Relaxed structures: La3Pd2O7

In La3Pd2O7, every Pd atom was replaced by V, Mn or Cu. Each began in the structure of La3Pd2O7, and the atoms and the lattice relaxed within its symmetry.

La3V2O7 (I4/mmm), spin-polarized, not the ground state, unstable to distortion according to a learned potential, relaxed in PBEsol (doubtful):
{"group": "I4/mmm", "cell": {"a": 3.825, "c": 20.232}, "sites": [["La", "2a", 0, 0, 0], ["La", "4e", 0, 0, 0.1829], ["O", "2b", 0, 0, 0.5], ["O", "4e", 0, 0, 0.2991], ["O", "8g", 0, 0.5, 0.0966], ["V", "4e", 0, 0, 0.403]]}

La3Mn2O7 (I4/mmm), spin-polarized, unstable to distortion according to a learned potential, relaxed in PBEsol (doubtful):
{"group": "I4/mmm", "cell": {"a": 3.821, "c": 20.221}, "sites": [["La", "2a", 0, 0, 0], ["La", "4e", 0, 0, 0.1808], ["Mn", "4e", 0, 0, 0.404], ["O", "2b", 0, 0, 0.5], ["O", "4e", 0, 0, 0.2965], ["O", "8g", 0, 0.5, 0.0962]]}

La3Cu2O7 (I4/mmm), unstable to distortion according to a learned potential, relaxed in PBEsol:
{"group": "I4/mmm", "cell": {"a": 3.825, "c": 20.178}, "sites": [["Cu", "4e", 0, 0, 0.4024], ["La", "2a", 0, 0, 0], ["La", "4e", 0, 0, 0.1786], ["O", "2b", 0, 0, 0.5], ["O", "4e", 0, 0, 0.2943], ["O", "8g", 0, 0.5, 0.096]]}

La3Cu2O7 (I4/mmm), held on the lattice of La3Pd2O7, relaxed in r2SCAN:
{"group": "I4/mmm", "cell": {"a": 4.018, "c": 20.519}, "sites": [["Cu", "4e", 0, 0, 0.403], ["La", "2a", 0, 0, 0], ["La", "4e", 0, 0, 0.1787], ["O", "2b", 0, 0, 0.5], ["O", "4e", 0, 0, 0.2934], ["O", "8g", 0, 0.5, 0.0968]]}

La3Cu2O7 (I4/mmm), held on the lattice of La3Pd2O7, relaxed in PBEsol:
{"group": "I4/mmm", "cell": {"a": 3.989, "c": 20.305}, "sites": [["Cu", "4e", 0, 0, 0.4021], ["La", "2a", 0, 0, 0], ["La", "4e", 0, 0, 0.1785], ["O", "2b", 0, 0, 0.5], ["O", "4e", 0, 0, 0.2934], ["O", "8g", 0, 0.5, 0.0969]]}
